Relaxed structures: Y2O3

Films of Y2O3 with (010) faces were cut to different thicknesses. Each has the bulk's composition, and bare surfaces. The in-plane lattice was held at the bulk's, and all atoms relaxed.

The (010) surface of Y2O3 (Pbcn), 5.8 Å film, relaxed in PBE (Quantum ESPRESSO):
20
Lattice="5.9046 0 0 0 8.3732 0 0 0 18.2995" pbc="T T F"
O 4.428 4.187 6.76
O 5.331 1.161 7.072
O 3.526 7.212 7.072
Y 3.205 0.924 7.741
Y 5.652 7.449 7.741
Y 5.903 3.158 7.779
Y 2.954 5.216 7.779
O 2.24 2.917 8.403
O 0.713 5.456 8.403
O 1.476 0 8.887
O 4.428 0 9.413
O 5.192 2.917 9.896
O 3.665 5.456 9.896
Y 2.95 3.158 10.52
Y 0.002 5.216 10.52
Y 0.252 0.924 10.558
Y 2.7 7.449 10.558
O 2.379 1.161 11.228
O 0.574 7.212 11.228
O 1.476 4.187 11.54

The (010) surface of Y2O3 (Pbcn), 8.7 Å film, relaxed in PBE (Quantum ESPRESSO):
30
Lattice="5.9046 0 0 0 8.3732 0 0 0 21.1929" pbc="T T F"
O 4.428 4.187 6.703
O 5.323 1.149 7.095
O 3.534 7.225 7.095
Y 0.029 3.166 7.697
Y 2.924 5.207 7.697
Y 3.185 0.907 7.79
Y 5.672 7.466 7.79
O 2.289 2.931 8.412
O 0.664 5.442 8.412
O 1.476 0 8.993
O 4.428 0 9.486
O 5.264 2.915 9.782
O 3.593 5.458 9.782
Y 3.112 3.218 10.546
Y 5.745 5.155 10.546
Y 0.16 0.969 10.647
Y 2.793 7.405 10.647
O 2.311 1.271 11.411
O 0.641 7.102 11.411
O 1.476 4.187 11.707
O 4.428 4.187 12.199
O 5.241 1.255 12.781
O 3.616 7.118 12.781
Y 0.233 3.279 13.403
Y 2.719 5.094 13.403
Y 2.981 1.021 13.495
Y 5.876 7.353 13.495
O 2.371 3.038 14.098
O 0.582 5.335 14.098
O 1.476 0 14.49

The (010) surface of Y2O3 (Pbcn), 11.6 Å film, relaxed in PBE (Quantum ESPRESSO):
40
Lattice="5.9046 0 0 0 8.3732 0 0 0 24.0863" pbc="T T F"
O 4.428 4.187 6.703
O 5.326 1.154 7.098
O 3.531 7.22 7.098
Y 0.025 3.17 7.705
Y 2.927 5.203 7.705
Y 3.192 0.917 7.791
Y 5.665 7.456 7.791
O 2.278 2.934 8.439
O 0.674 5.44 8.439
O 1.476 0 8.959
O 4.428 0 9.47
O 5.249 2.933 9.791
O 3.608 5.44 9.791
Y 0.188 0.985 10.599
Y 3.087 3.245 10.572
Y 5.77 5.128 10.572
Y 2.764 7.389 10.599
O 2.369 1.262 11.398
O 0.583 7.112 11.398
O 1.476 4.187 11.804
O 4.428 4.187 12.283
O 5.322 1.262 12.688
O 3.535 7.112 12.688
Y 3.14 0.985 13.487
Y 0.134 3.245 13.514
Y 2.818 5.128 13.514
Y 5.717 7.389 13.487
O 2.297 2.933 14.296
O 0.656 5.44 14.296
O 1.476 0 14.616
O 4.428 0 15.128
O 5.23 2.934 15.647
O 3.627 5.44 15.647
Y 0.24 0.917 16.296
Y 2.712 7.456 16.296
Y 2.977 3.17 16.381
Y 5.88 5.203 16.381
O 2.373 1.154 16.989
O 0.579 7.22 16.989
O 1.476 4.187 17.384
